Relaxed structures: WMoCo6

A uniaxial stress strained WMoCo6 along [11-20]. Positive strain is tensile. The atoms and the rest of the lattice relaxed, so that the only stress is the imposed one.

WMoCo6 (P-6m2), -2% uniaxial strain along [11-20], spin-polarized, relaxed in PBE (VASP):
{"group": "Amm2", "cell": {"a": 4.104, "b": 5.001, "c": 8.895}, "sites": [["Co", "2a", 0, 0, 0.496], ["Co", "2b", 0.5, 0, 0.1716], ["Co", "4d", 0, 0.2443, 0.2528], ["Co", "4e", 0.5, 0.243, 0.4133], ["Mo", "2b", 0.5, 0, 0.6654], ["W", "2a", 0, 0, 0.0012]]}

WMoCo6 (P-6m2), -1% uniaxial strain along [11-20], spin-polarized, relaxed in PBE (VASP):
{"group": "Amm2", "cell": {"a": 4.096, "b": 5.052, "c": 8.866}, "sites": [["Co", "2a", 0, 0, 0.4959], ["Co", "2b", 0.5, 0, 0.1717], ["Co", "4d", 0, 0.2441, 0.2524], ["Co", "4e", 0.5, 0.2427, 0.4137], ["Mo", "2b", 0.5, 0, 0.6661], ["W", "2a", 0, 0, 0.0006]]}

WMoCo6 (P-6m2), +1% uniaxial strain along [11-20], spin-polarized, relaxed in PBE (VASP):
{"group": "Amm2", "cell": {"a": 4.079, "b": 5.154, "c": 8.81}, "sites": [["Co", "2a", 0, 0, 0.5042], ["Co", "2b", 0.5, 0, 0.8282], ["Co", "4d", 0, 0.2435, 0.7483], ["Co", "4e", 0.5, 0.2421, 0.5855], ["Mo", "2b", 0.5, 0, 0.3327], ["W", "2a", 0, 0, 0.0006]]}

WMoCo6 (P-6m2), +2% uniaxial strain along [11-20], spin-polarized, relaxed in PBE (VASP):
{"group": "Amm2", "cell": {"a": 4.071, "b": 5.205, "c": 8.781}, "sites": [["Co", "2a", 0, 0, 0.5043], ["Co", "2b", 0.5, 0, 0.8281], ["Co", "4d", 0, 0.2432, 0.7487], ["Co", "4e", 0.5, 0.2417, 0.5851], ["Mo", "2b", 0.5, 0, 0.3321], ["W", "2a", 0, 0, 0.0012]]}

WMoCo6 (P-6m2), +2% uniaxial strain along [11-20], other dimensions held, spin-polarized, relaxed in PBE (VASP):
{"group": "Amm2", "cell": {"a": 4.087, "b": 5.205, "c": 8.838}, "sites": [["Co", "2a", 0, 0, 0.5042], ["Co", "2b", 0.5, 0, 0.8283], ["Co", "4d", 0, 0.2435, 0.7485], ["Co", "4e", 0.5, 0.2421, 0.5853], ["Mo", "2b", 0.5, 0, 0.3325], ["W", "2a", 0, 0, 0.0009]]}
